Relaxed structures: Rb4HCl3

In Rb4HCl3, one Cl atom in 12 (site 1 of 2) was replaced by S, Te or I. All runs used one cell of 32 atoms, in which the atoms and the lattice relaxed.

Rb4HCl3 (Cmmm), relaxed in PBEsol (GPAW):
{"group": "Cmmm", "cell": {"a": 9.087, "b": 12.832, "c": 4.538}, "sites": [["Cl", "2d", 0, 0, 0.5], ["Cl", "4e", 0.25, 0.25, 0], ["H", "2c", 0, 0.5, 0.5], ["Rb", "4g", 0.2383, 0.5, 0], ["Rb", "4j", 0, 0.2571, 0.5]]}

S substituting for Cl (site 1 of 2) in Rb4HCl3 (Cmmm), 1 in 12, spin-polarized, relaxed in r2SCAN (VASP):
{"group": "Immm", "cell": {"a": 9.156, "b": 13.04, "c": 18.577}, "sites": [["Cl", "2a", 0, 0, 0], ["Cl", "4i", 0, 0, 0.2469], ["Cl", "16o", 0.2488, 0.2498, 0.1254], ["H", "2b", 0, 0.5, 0.5], ["H", "2d", 0, 0.5, 0], ["H", "4j", 0, 0.5, 0.2507], ["Rb", "4g", 0, 0.2572, 0], ["Rb", "4h", 0, 0.2597, 0.5], ["Rb", "8l", 0, 0.2557, 0.2506], ["Rb", "8m", 0.2387, 0.5, 0.3762], ["Rb", "8m", 0.2397, 0.5, 0.1295], ["S", "2c", 0, 0, 0.5]]}

S substituting for Cl (site 1 of 2) in Rb4HCl3 (Cmmm), 1 in 12, spin-polarized, relaxed in PBEsol (GPAW):
{"group": "Immm", "cell": {"a": 9.047, "b": 12.864, "c": 18.29}, "sites": [["Cl", "2c", 0, 0, 0.5], ["Cl", "4i", 0, 0, 0.2525], ["Cl", "16o", 0.2482, 0.2487, 0.3743], ["H", "2b", 0, 0.5, 0.5], ["H", "2d", 0, 0.5, 0], ["H", "4j", 0, 0.5, 0.2491], ["Rb", "4g", 0, 0.2526, 0], ["Rb", "4h", 0, 0.2574, 0.5], ["Rb", "8l", 0, 0.2552, 0.2494], ["Rb", "8m", 0.2401, 0.5, 0.1243], ["Rb", "8m", 0.2443, 0.5, 0.3748], ["S", "2a", 0, 0, 0]]}

Te substituting for Cl (site 1 of 2) in Rb4HCl3 (Cmmm), 1 in 12, spin-polarized, relaxed in r2SCAN (VASP):
{"group": "Immm", "cell": {"a": 9.184, "b": 13.123, "c": 18.732}, "sites": [["Cl", "2c", 0, 0, 0.5], ["Cl", "4i", 0, 0, 0.255], ["Cl", "16o", 0.2462, 0.249, 0.3738], ["H", "2b", 0, 0.5, 0.5], ["H", "2d", 0, 0.5, 0], ["H", "4j", 0, 0.5, 0.2449], ["Rb", "4g", 0, 0.2728, 0], ["Rb", "4h", 0, 0.2592, 0.5], ["Rb", "8l", 0, 0.2521, 0.2476], ["Rb", "8m", 0.2293, 0.5, 0.3621], ["Rb", "8m", 0.2413, 0.5, 0.1232], ["Te", "2a", 0, 0, 0]]}

Te substituting for Cl (site 1 of 2) in Rb4HCl3 (Cmmm), 1 in 12, spin-polarized, relaxed in PBEsol (GPAW):
{"group": "Immm", "cell": {"a": 9.061, "b": 12.938, "c": 18.456}, "sites": [["Cl", "2c", 0, 0, 0.5], ["Cl", "4i", 0, 0, 0.2543], ["Cl", "16o", 0.2462, 0.2485, 0.3738], ["H", "2b", 0, 0.5, 0.5], ["H", "2d", 0, 0.5, 0], ["H", "4j", 0, 0.5, 0.2461], ["Rb", "4g", 0, 0.2701, 0], ["Rb", "4h", 0, 0.2597, 0.5], ["Rb", "8l", 0, 0.2524, 0.2477], ["Rb", "8m", 0.2308, 0.5, 0.3638], ["Rb", "8m", 0.2419, 0.5, 0.1235], ["Te", "2a", 0, 0, 0]]}

I substituting for Cl (site 1 of 2) in Rb4HCl3 (Cmmm), 1 in 12, relaxed in r2SCAN (VASP):
{"group": "Immm", "cell": {"a": 9.279, "b": 13.096, "c": 18.504}, "sites": [["Cl", "2c", 0, 0, 0.5], ["Cl", "4i", 0, 0, 0.251], ["Cl", "16o", 0.2476, 0.2492, 0.3743], ["H", "2b", 0, 0.5, 0.5], ["H", "2d", 0, 0.5, 0], ["H", "4j", 0, 0.5, 0.2458], ["I", "2a", 0, 0, 0], ["Rb", "4g", 0, 0.272, 0], ["Rb", "4h", 0, 0.2595, 0.5], ["Rb", "8l", 0, 0.2525, 0.2481], ["Rb", "8m", 0.2247, 0.5, 0.3667], ["Rb", "8m", 0.2423, 0.5, 0.1247]]}

I substituting for Cl (site 1 of 2) in Rb4HCl3 (Cmmm), 1 in 12, relaxed in PBEsol (GPAW):
{"group": "Immm", "cell": {"a": 9.153, "b": 12.913, "c": 18.251}, "sites": [["Cl", "2c", 0, 0, 0.5], ["Cl", "4i", 0, 0, 0.251], ["Cl", "16o", 0.2478, 0.2493, 0.3743], ["H", "2b", 0, 0.5, 0.5], ["H", "2d", 0, 0.5, 0], ["H", "4j", 0, 0.5, 0.246], ["I", "2a", 0, 0, 0], ["Rb", "4g", 0, 0.2721, 0], ["Rb", "4h", 0, 0.2599, 0.5], ["Rb", "8l", 0, 0.2529, 0.2481], ["Rb", "8m", 0.2249, 0.5, 0.3669], ["Rb", "8m", 0.2419, 0.5, 0.1248]]}
